Crystal record: MgCd2ZnSe4 (Pmm2)

This crystal was modelled from MgCd2ZnTe4 (Pmm2; itself made from MgCdTe2 by substitution) by replacing Te by Se.

Structure relaxed by r2SCAN in our DFT code. Also run on that structure: the hybrid HSE06 (our DFT code). Relaxed separately: PBEsol (our DFT code).

Computing times, on virtual CPUs of a shared AMD EPYC server
Method | k-points | One run
r2SCAN (our DFT code) | 6×3×4 | 88 s on 1 CPU
PBEsol (our DFT code) | 6×3×4 | 44 s on 1 CPU
mBJ (VASP) | 6×3×4 | not given
TASK (VASP) | 6×3×4 | not given
HSE06 (our DFT code) | 3×2×2 | 57 s on 1 CPU
DD-r2SCANH (our DFT code) | 3×2×2 | 94 s on 1 CPU
One run is the wall time to compute the 8-atom cell from scratch, at fixed geometry with those k-points, plus any analysis of its bands, orbitals and charges, which differs between methods. One run of DD-r2SCANH (our DFT code) leaves out the run for its permittivity.

For the thermal conductivity, force constants were fitted to randomly displaced supercells, with k-meshes of their own, for the phonons' Boltzmann equation with three-phonon, four-phonon and isotope scattering. The crystal is perfect, ordered and at its 0 K volume, and conduction and scattering by electrons are left out. With r2SCAN or PBEsol, half of about 90 measured crystals came within a fifth and nine in ten within a factor of 2, not counting the softest and most anharmonic, for which no value is given. A random alloy can conduct several times less than an ordered one, and tens of times less if its masses differ widely. A learned potential lacks long-range dipole forces, and is typically 10 to 25% from DFT.

The crystal is orthorhombic (Pmm2). Its primitive cell in extended XYZ format, in Å:
8
Lattice="4.2111 0 0 0 8.4448 0 0 0 5.9784" pbc="T T T"
Mg 2.106 4.222 2.973
Zn 2.106 0 3.01
Cd 0 6.393 0.003
Cd 0 2.051 0.003
Se 2.106 6.397 4.378
Se 0 0 1.674
Se 2.106 2.048 4.378
Se 0 4.222 1.517

Property | Method and value
Band gap (eV) | r2SCAN gives 1.66, HSE06 gives 2.13, PBEsol gives 1.06
Formation energy (eV/atom) | r2SCAN gives −0.950, PBEsol gives −0.746
Volume per atom (Å³) | r2SCAN gives 26.57, PBEsol gives 26.09
Mean lattice thermal conductivity at 300 K (W/(m K)) | r2SCAN gives 6.16

In r2SCAN the gap is direct; the valence edge is mainly Se p; the conduction edge is mainly Cd s and Se s. TASK in the program VASP disagrees on the band gap, giving 2.70 eV.

At 0 K, r2SCAN finds no imaginary vibration at the zone centre.